Relaxed structures: K4Ag2SbBi

One point defect at a time was put into K4Ag2SbBi: K vacancy (site 2 of 2); Bi-on-Sb antisite; Bi vacancy. The perfect cell has 32 atoms. Its lattice was held, and the atoms relaxed.

K4Ag2SbBi (Amm2), relaxed in r2SCAN+rVV10:
{"group": "Amm2", "cell": {"a": 6.251, "b": 10.462, "c": 8.326}, "sites": [["Ag", "4c", 0.2522, 0, 0.6568], ["Bi", "2a", 0, 0, 0.3836], ["K", "4d", 0, 0.1704, 0.0002], ["K", "4e", 0.5, 0.1741, 0.2984], ["Sb", "2b", 0.5, 0, 0.9216]]}

A neutral K vacancy (site 2 of 2) in K4Ag2SbBi (Amm2), 32-atom cell, spin-polarized, relaxed in r2SCAN:
31
Lattice="-6.3128 0 -8.395 -6.3128 0 8.395 0 10.5734 0" pbc="T T T"
K -6.36 8.671 -8.303
Bi -6.204 10.569 -5.103
K -6.55 3.471 -4.38
K -6.291 7.086 -4.204
Ag -4.703 10.535 -2.797
Ag -7.698 10.546 -2.74
K -3.156 3.334 -1.8
K -9.469 3.362 -1.768
K -3.156 7.036 -1.678
K -9.469 7.103 -1.721
Bi -6.35 5.201 -1.035
Sb -9.469 10.541 -0.708
Sb -3.156 10.446 -0.619
K -6.135 1.792 0.146
K -0.177 1.792 0.146
K -6.266 8.671 0.092
Ag -4.739 5.379 1.213
Ag -1.574 5.379 1.213
Ag -11.026 5.246 1.265
Ag -7.912 5.246 1.265
K -9.469 1.861 2.477
K -9.469 8.708 2.501
K -3.156 9.349 2.722
Bi -6.422 10.569 3.292
Sb -3.156 5.622 3.366
Sb -9.469 5.269 3.472
K -6.075 3.471 4.015
K -6.335 7.086 4.191
Ag -7.922 10.535 5.598
Ag -4.928 10.546 5.655
Bi -6.276 5.201 7.36

A neutral K vacancy (site 2 of 2) in K4Ag2SbBi (Amm2), 32-atom cell, spin-polarized, relaxed in PBEsol:
31
Lattice="-6.2415 0 -8.2662 -6.2415 0 8.2662 0 10.507 0" pbc="T T T"
K -6.293 8.603 -8.188
Bi -6.137 10.503 -5.05
K -6.505 3.437 -4.327
K -6.224 7.044 -4.152
Ag -4.656 10.463 -2.755
Ag -7.589 10.487 -2.69
K -3.121 3.321 -1.757
K -9.362 3.345 -1.711
K -9.362 7.063 -1.684
K -3.121 7.006 -1.645
Bi -6.275 5.169 -1.035
Sb -9.362 10.477 -0.697
Sb -3.121 10.394 -0.599
K -6.067 1.798 0.133
K -0.175 1.798 0.133
K -6.19 8.603 0.078
Ag -10.907 5.213 1.248
Ag -7.817 5.213 1.248
Ag -4.68 5.354 1.197
Ag -1.562 5.354 1.197
K -9.362 1.865 2.467
K -9.362 8.633 2.468
K -3.121 9.228 2.694
Bi -6.346 10.503 3.216
Sb -3.121 5.593 3.337
Sb -9.362 5.234 3.431
K -5.978 3.437 3.939
K -6.259 7.044 4.114
Ag -7.827 10.463 5.512
Ag -4.894 10.487 5.576
Bi -6.208 5.169 7.231

A neutral K vacancy (site 2 of 2) in K4Ag2SbBi (Amm2), 32-atom cell, spin-polarized, relaxed in r2SCAN+rVV10:
31
Lattice="-6.2509 0 -8.3256 -6.2509 0 8.3256 0 10.4625 0" pbc="T T T"
K -6.294 8.574 -8.228
Bi -6.149 0 -5.074
K -6.475 3.441 -4.345
K -6.225 7.017 -4.164
Ag -4.657 10.431 -2.772
Ag -7.629 10.435 -2.714
K -9.376 3.317 -1.797
K -3.125 3.296 -1.775
K -9.376 7.031 -1.704
K -3.125 6.967 -1.666
Bi -6.29 5.145 -1.052
Sb -9.376 10.432 -0.671
Sb -3.125 10.338 -0.589
K -6.086 1.78 0.146
K -0.164 1.78 0.146
K -6.208 8.574 0.098
Ag -10.918 5.192 1.25
Ag -7.835 5.192 1.25
Ag -4.695 5.321 1.198
Ag -1.556 5.321 1.198
K -9.376 1.849 2.455
K -9.376 8.615 2.485
K -3.125 9.215 2.705
Bi -6.353 0 3.251
Sb -3.125 5.551 3.352
Sb -9.376 5.216 3.461
K -6.027 3.441 3.981
K -6.276 7.017 4.161
Ag -7.845 10.431 5.554
Ag -4.873 10.435 5.612
Bi -6.211 5.145 7.274

A neutral Bi-on-Sb antisite in K4Ag2SbBi (Amm2), 32-atom cell, relaxed in r2SCAN:
{"group": "Amm2", "cell": {"a": 10.573, "b": 12.626, "c": 16.79}, "sites": [["Ag", "4d", 0, 0.1241, 0.9222], ["Ag", "4d", 0, 0.1244, 0.4237], ["Ag", "4e", 0.5, 0.1237, 0.6715], ["Ag", "4e", 0.5, 0.1239, 0.1713], ["Bi", "2a", 0, 0, 0.2875], ["Bi", "4d", 0, 0.2491, 0.0584], ["Bi", "4e", 0.5, 0.2499, 0.8069], ["K", "4c", 0.1734, 0, 0.6005], ["K", "4c", 0.1751, 0, 0.0986], ["K", "4c", 0.3267, 0, 0.8507], ["K", "4c", 0.3277, 0, 0.3505], ["K", "8f", 0.171, 0.2482, 0.7501], ["K", "8f", 0.3297, 0.2496, 0.4999], ["Sb", "2a", 0, 0, 0.7911], ["Sb", "2b", 0.5, 0, 0.04], ["Sb", "2b", 0.5, 0, 0.5403]]}

A neutral Bi-on-Sb antisite in K4Ag2SbBi (Amm2), 32-atom cell, relaxed in PBEsol:
{"group": "Amm2", "cell": {"a": 10.507, "b": 12.483, "c": 16.532}, "sites": [["Ag", "4d", 0, 0.1241, 0.9222], ["Ag", "4d", 0, 0.1244, 0.4237], ["Ag", "4e", 0.5, 0.1237, 0.6714], ["Ag", "4e", 0.5, 0.124, 0.1712], ["Bi", "2a", 0, 0, 0.2865], ["Bi", "4d", 0, 0.249, 0.0595], ["Bi", "4e", 0.5, 0.2498, 0.8078], ["K", "4c", 0.1743, 0, 0.5999], ["K", "4c", 0.1761, 0, 0.098], ["K", "4c", 0.3259, 0, 0.85], ["K", "4c", 0.327, 0, 0.3497], ["K", "8f", 0.1718, 0.2481, 0.7509], ["K", "8f", 0.3288, 0.2495, 0.5006], ["Sb", "2a", 0, 0, 0.7903], ["Sb", "2b", 0.5, 0, 0.0391], ["Sb", "2b", 0.5, 0, 0.5393]]}

A neutral Bi-on-Sb antisite in K4Ag2SbBi (Amm2), 32-atom cell, relaxed in r2SCAN+rVV10:
{"group": "Amm2", "cell": {"a": 10.462, "b": 12.502, "c": 16.651}, "sites": [["Ag", "4d", 0, 0.1243, 0.9222], ["Ag", "4d", 0, 0.1244, 0.4236], ["Ag", "4e", 0.5, 0.1239, 0.6716], ["Ag", "4e", 0.5, 0.124, 0.1714], ["Bi", "2a", 0, 0, 0.2864], ["Bi", "4d", 0, 0.2491, 0.0596], ["Bi", "4e", 0.5, 0.2499, 0.8082], ["K", "4c", 0.1738, 0, 0.6007], ["K", "4c", 0.1755, 0, 0.0987], ["K", "4c", 0.3263, 0, 0.8508], ["K", "4c", 0.3273, 0, 0.3506], ["K", "8f", 0.1714, 0.2482, 0.7499], ["K", "8f", 0.3293, 0.2496, 0.4997], ["Sb", "2a", 0, 0, 0.79], ["Sb", "2b", 0.5, 0, 0.0389], ["Sb", "2b", 0.5, 0, 0.5392]]}

A neutral Bi vacancy in K4Ag2SbBi (Amm2), 32-atom cell, spin-polarized, relaxed in r2SCAN:
{"group": "Amm2", "cell": {"a": 10.573, "b": 12.626, "c": 16.79}, "sites": [["Ag", "4d", 0, 0.1091, 0.1689], ["Ag", "4d", 0, 0.1464, 0.6773], ["Ag", "4e", 0.5, 0.1217, 0.4211], ["Ag", "4e", 0.5, 0.1312, 0.9202], ["Bi", "2a", 0, 0, 0.8011], ["Bi", "2b", 0.5, 0, 0.0528], ["Bi", "2b", 0.5, 0, 0.5593], ["K", "4c", 0.1672, 0, 0.9985], ["K", "4c", 0.1683, 0, 0.5144], ["K", "4c", 0.3178, 0, 0.2455], ["K", "4c", 0.3322, 0, 0.7519], ["K", "8f", 0.1744, 0.2487, 0.8508], ["K", "8f", 0.3255, 0.2483, 0.0991], ["Sb", "4d", 0, 0.2499, 0.0368], ["Sb", "4e", 0.5, 0.2441, 0.2889]]}

A neutral Bi vacancy in K4Ag2SbBi (Amm2), 32-atom cell, spin-polarized, relaxed in PBEsol:
{"group": "Amm2", "cell": {"a": 10.507, "b": 12.483, "c": 16.532}, "sites": [["Ag", "4d", 0, 0.1095, 0.169], ["Ag", "4d", 0, 0.1463, 0.6778], ["Ag", "4e", 0.5, 0.122, 0.4208], ["Ag", "4e", 0.5, 0.1313, 0.9201], ["Bi", "2a", 0, 0, 0.8026], ["Bi", "2b", 0.5, 0, 0.0537], ["Bi", "2b", 0.5, 0, 0.5599], ["K", "4c", 0.1684, 0, 0.9991], ["K", "4c", 0.1691, 0, 0.5143], ["K", "4c", 0.318, 0, 0.246], ["K", "4c", 0.3312, 0, 0.7523], ["K", "8f", 0.1755, 0.2487, 0.8505], ["K", "8f", 0.325, 0.2485, 0.0984], ["Sb", "4d", 0, 0.2493, 0.0368], ["Sb", "4e", 0.5, 0.2444, 0.2879]]}

A neutral Bi vacancy in K4Ag2SbBi (Amm2), 32-atom cell, spin-polarized, relaxed in r2SCAN+rVV10:
{"group": "Amm2", "cell": {"a": 10.462, "b": 12.502, "c": 16.651}, "sites": [["Ag", "4d", 0, 0.1103, 0.1709], ["Ag", "4d", 0, 0.1443, 0.6768], ["Ag", "4e", 0.5, 0.1221, 0.4211], ["Ag", "4e", 0.5, 0.13, 0.9203], ["Bi", "2a", 0, 0, 0.8031], ["Bi", "2b", 0.5, 0, 0.0549], ["Bi", "2b", 0.5, 0, 0.5603], ["K", "4c", 0.168, 0, 0.9986], ["K", "4c", 0.1688, 0, 0.512], ["K", "4c", 0.3164, 0, 0.2459], ["K", "4c", 0.3316, 0, 0.7514], ["K", "8f", 0.1741, 0.2494, 0.8504], ["K", "8f", 0.3251, 0.2486, 0.0993], ["Sb", "4d", 0, 0.2496, 0.0362], ["Sb", "4e", 0.5, 0.2447, 0.2881]]}
